Relaxed structures: CBr4

Hydrostatic pressure was applied to CBr4. The atoms and the lattice relaxed at each pressure.

CBr4 (I-42m), relaxed in rVV10 (our DFT code):
{"group": "I-42m", "cell": {"a": 5.627, "c": 9.051}, "sites": [["Br", "8i", 0.202, 0.202, 0.1265], ["C", "2a", 0, 0, 0]]}

CBr4 (I-42m), relaxed in SCAN+rVV10 (VASP):
{"group": "I-42m", "cell": {"a": 5.712, "c": 8.95}, "sites": [["Br", "8i", 0.196, 0.196, 0.1257], ["C", "2a", 0, 0, 0]]}

CBr4 (I-42m), relaxed in LDA (SIESTA):
{"group": "I-42m", "cell": {"a": 5.447, "c": 8.803}, "sites": [["Br", "8i", 0.2053, 0.2053, 0.1287], ["C", "2a", 0, 0, 0]]}

CBr4 (I-42m), at 1 GPa, relaxed in HSE06+D3 (VASP):
{"group": "I-42m", "cell": {"a": 5.632, "c": 9.088}, "sites": [["Br", "8i", 0.1973, 0.1973, 0.1228], ["C", "2a", 0, 0, 0]]}

CBr4 (I-42m), at 1 GPa, relaxed in rVV10 (our DFT code):
{"group": "I-42m", "cell": {"a": 5.445, "c": 9.018}, "sites": [["Br", "8i", 0.2084, 0.2084, 0.127], ["C", "2a", 0, 0, 0]]}

CBr4 (I-42m), at 1 GPa, relaxed in r2SCAN+D3(BJ) (our DFT code):
{"group": "I-42m", "cell": {"a": 5.51, "c": 8.973}, "sites": [["Br", "8i", 0.2031, 0.2031, 0.1254], ["C", "2a", 0, 0, 0]]}

CBr4 (I-42m), at 1 GPa, relaxed in SCAN+rVV10 (VASP):
{"group": "I-42m", "cell": {"a": 5.479, "c": 8.932}, "sites": [["Br", "8i", 0.2039, 0.2039, 0.1259], ["C", "2a", 0, 0, 0]]}

CBr4 (I-42m), at 1 GPa, relaxed in LDA (SIESTA):
{"group": "I-42m", "cell": {"a": 5.283, "c": 8.801}, "sites": [["Br", "8i", 0.2113, 0.2113, 0.1289], ["C", "2a", 0, 0, 0]]}

CBr4 (I-42m), at 2 GPa, relaxed in HSE06+D3 (VASP):
{"group": "I-42m", "cell": {"a": 5.442, "c": 9.005}, "sites": [["Br", "8i", 0.2037, 0.2037, 0.1239], ["C", "2a", 0, 0, 0]]}

CBr4 (I-42m), at 2 GPa, relaxed in rVV10 (our DFT code):
{"group": "I-42m", "cell": {"a": 5.321, "c": 8.996}, "sites": [["Br", "8i", 0.2128, 0.2128, 0.1273], ["C", "2a", 0, 0, 0]]}

CBr4 (I-42m), at 2 GPa, relaxed in r2SCAN+D3(BJ) (our DFT code):
{"group": "I-42m", "cell": {"a": 5.358, "c": 8.944}, "sites": [["Br", "8i", 0.2084, 0.2084, 0.1258], ["C", "2a", 0, 0, 0]]}

CBr4 (I-42m), at 2 GPa, relaxed in SCAN+rVV10 (VASP):
{"group": "I-42m", "cell": {"a": 5.343, "c": 8.903}, "sites": [["Br", "8i", 0.2087, 0.2087, 0.1263], ["C", "2a", 0, 0, 0]]}

CBr4 (I-42m), at 2 GPa, relaxed in LDA (SIESTA):
{"group": "I-42m", "cell": {"a": 5.167, "c": 8.797}, "sites": [["Br", "8i", 0.2156, 0.2156, 0.1291], ["C", "2a", 0, 0, 0]]}

CBr4 (I-42m), at 3 GPa, relaxed in HSE06+D3 (VASP):
{"group": "I-42m", "cell": {"a": 5.314, "c": 8.945}, "sites": [["Br", "8i", 0.2081, 0.2081, 0.1248], ["C", "2a", 0, 0, 0]]}

CBr4 (I-42m), at 3 GPa, relaxed in rVV10 (our DFT code):
{"group": "I-42m", "cell": {"a": 5.226, "c": 8.982}, "sites": [["Br", "8i", 0.2162, 0.2162, 0.1275], ["C", "2a", 0, 0, 0]]}

CBr4 (I-42m), at 3 GPa, relaxed in r2SCAN+D3(BJ) (our DFT code):
{"group": "I-42m", "cell": {"a": 5.254, "c": 8.911}, "sites": [["Br", "8i", 0.2121, 0.2121, 0.1263], ["C", "2a", 0, 0, 0]]}

CBr4 (I-42m), at 3 GPa, relaxed in SCAN+rVV10 (VASP):
{"group": "I-42m", "cell": {"a": 5.237, "c": 8.889}, "sites": [["Br", "8i", 0.2125, 0.2125, 0.1265], ["C", "2a", 0, 0, 0]]}

CBr4 (I-42m), at 3 GPa, relaxed in LDA (SIESTA):
{"group": "I-42m", "cell": {"a": 5.077, "c": 8.794}, "sites": [["Br", "8i", 0.2189, 0.2189, 0.1292], ["C", "2a", 0, 0, 0]]}
